Relaxed structures: La2Sc2SnSi

Biaxial strain was applied to La2Sc2SnSi in the (001) plane. Positive strain is tensile. The atoms and the rest of the lattice relaxed, so that the only stress is the imposed one.

La2Sc2SnSi (I4mm), -0.5% biaxial strain in the (001) plane, relaxed in PBEsol (Quantum ESPRESSO):
{"group": "I4mm", "cell": {"a": 4.376, "c": 16.362}, "sites": [["La", "2a", 0, 0, 0.3277], ["La", "2a", 0, 0, 0.683], ["Sc", "4b", 0, 0.5, 0.4928], ["Si", "2a", 0, 0, 0.8824], ["Sn", "2a", 0, 0, 0.1214]]}

La2Sc2SnSi (I4mm), +0.5% biaxial strain in the (001) plane, relaxed in PBEsol (Quantum ESPRESSO):
{"group": "I4mm", "cell": {"a": 4.42, "c": 16.261}, "sites": [["La", "2a", 0, 0, 0.3285], ["La", "2a", 0, 0, 0.6818], ["Sc", "4b", 0, 0.5, 0.4928], ["Si", "2a", 0, 0, 0.8823], ["Sn", "2a", 0, 0, 0.1219]]}

La2Sc2SnSi (I4mm), +1% biaxial strain in the (001) plane, relaxed in PBEsol (Quantum ESPRESSO):
{"group": "I4mm", "cell": {"a": 4.442, "c": 16.203}, "sites": [["La", "2a", 0, 0, 0.3289], ["La", "2a", 0, 0, 0.6812], ["Sc", "4b", 0, 0.5, 0.4928], ["Si", "2a", 0, 0, 0.8822], ["Sn", "2a", 0, 0, 0.1221]]}

La2Sc2SnSi (I4mm), +1% biaxial strain in the (001) plane, other dimensions held, relaxed in PBEsol (Quantum ESPRESSO):
{"group": "I4mm", "cell": {"a": 4.442, "c": 16.31}, "sites": [["La", "2a", 0, 0, 0.3289], ["La", "2a", 0, 0, 0.6812], ["Sc", "4b", 0, 0.5, 0.4928], ["Si", "2a", 0, 0, 0.8824], ["Sn", "2a", 0, 0, 0.1218]]}
